Relaxed structures: KZn2BO3Cl2

In KZn2BO3Cl2, every O atom was replaced by S or Se. Each began in the structure of KZn2BO3Cl2, and the atoms and the lattice relaxed within its symmetry.

KZn2BO3Cl2 (R32), relaxed in r2SCAN (our DFT code):
{"group": "R32", "cell": {"a": 4.948, "c": 26.383}, "sites": [["B", "3b", 0, 0, 0.5], ["Cl", "6c", 0, 0, 0.2798], ["K", "3a", 0, 0, 0], ["O", "9e", 0, 0.2774, 0.5], ["Zn", "6c", 0, 0, 0.1944]]}

KZn2BO3Cl2 (R32), relaxed in LDA (VASP):
{"group": "R32", "cell": {"a": 4.911, "c": 24.893}, "sites": [["B", "3b", 0, 0, 0.5], ["Cl", "6c", 0, 0, 0.2843], ["K", "3a", 0, 0, 0], ["O", "9e", 0, 0.2788, 0.5], ["Zn", "6c", 0, 0, 0.1953]]}

KZn2BO3Cl2 (R32), relaxed in N12 (VASP):
{"group": "R32", "cell": {"a": 4.94, "c": 26.574}, "sites": [["B", "3b", 0, 0, 0.5], ["Cl", "6c", 0, 0, 0.2785], ["K", "3a", 0, 0, 0], ["O", "9e", 0, 0.2758, 0.5], ["Zn", "6c", 0, 0, 0.1941]]}

KZn2BO3Cl2 (R32), relaxed in r2SCAN+D3(BJ)-ATM (our DFT code):
{"group": "R32", "cell": {"a": 4.941, "c": 26.06}, "sites": [["B", "3b", 0, 0, 0.5], ["Cl", "6c", 0, 0, 0.2808], ["K", "3a", 0, 0, 0], ["O", "9e", 0, 0.2776, 0.5], ["Zn", "6c", 0, 0, 0.1946]]}

KZn2BS3Cl2 (R32), unstable to distortion according to a learned potential, relaxed in PBEsol (our DFT code):
{"group": "R32", "cell": {"a": 6.019, "c": 20.418}, "sites": [["B", "3b", 0, 0, 0.5], ["Cl", "6c", 0, 0, 0.3199], ["K", "3a", 0, 0, 0], ["S", "9e", 0, 0.2999, 0.5], ["Zn", "6c", 0, 0, 0.2123]]}

KZn2BS3Cl2 (R32), unstable to distortion according to a learned potential, relaxed in LDA (VASP):
{"group": "R32", "cell": {"a": 5.945, "c": 19.057}, "sites": [["B", "3b", 0, 0, 0.5], ["Cl", "6c", 0, 0, 0.3304], ["K", "3a", 0, 0, 0], ["S", "9e", 0, 0.3019, 0.5], ["Zn", "6c", 0, 0, 0.216]]}

KZn2BS3Cl2 (R32), unstable to distortion according to a learned potential, relaxed in r2SCAN+D3(BJ)-ATM (our DFT code):
{"group": "R32", "cell": {"a": 6.031, "c": 19.752}, "sites": [["B", "3b", 0, 0, 0.5], ["Cl", "6c", 0, 0, 0.3257], ["K", "3a", 0, 0, 0], ["S", "9e", 0, 0.2995, 0.5], ["Zn", "6c", 0, 0, 0.2142]]}

KZn2BSe3Cl2 (R32), unstable to distortion according to a learned potential, relaxed in PBEsol (our DFT code):
{"group": "R32", "cell": {"a": 6.32, "c": 20.255}, "sites": [["B", "3b", 0, 0, 0.5], ["Cl", "6c", 0, 0, 0.3262], ["K", "3a", 0, 0, 0], ["Se", "9e", 0, 0.3063, 0.5], ["Zn", "6c", 0, 0, 0.2182]]}

KZn2BSe3Cl2 (R32), unstable to distortion according to a learned potential, relaxed in LDA (VASP):
{"group": "R32", "cell": {"a": 6.242, "c": 19.371}, "sites": [["B", "3b", 0, 0, 0.5], ["Cl", "6c", 0, 0, 0.3329], ["K", "3a", 0, 0, 0], ["Se", "9e", 0, 0.3086, 0.5], ["Zn", "6c", 0, 0, 0.2208]]}

KZn2BSe3Cl2 (R32), unstable to distortion according to a learned potential, relaxed in N12 (VASP):
{"group": "R32", "cell": {"a": 6.334, "c": 21.571}, "sites": [["B", "3b", 0, 0, 0.5], ["Cl", "6c", 0, 0, 0.3163], ["K", "3a", 0, 0, 0], ["Se", "9e", 0, 0.3045, 0.5], ["Zn", "6c", 0, 0, 0.2148]]}

KZn2BSe3Cl2 (R32), unstable to distortion according to a learned potential, relaxed in r2SCAN+D3(BJ)-ATM (our DFT code):
{"group": "R32", "cell": {"a": 6.33, "c": 20.008}, "sites": [["B", "3b", 0, 0, 0.5], ["Cl", "6c", 0, 0, 0.3284], ["K", "3a", 0, 0, 0], ["Se", "9e", 0, 0.3058, 0.5], ["Zn", "6c", 0, 0, 0.2188]]}
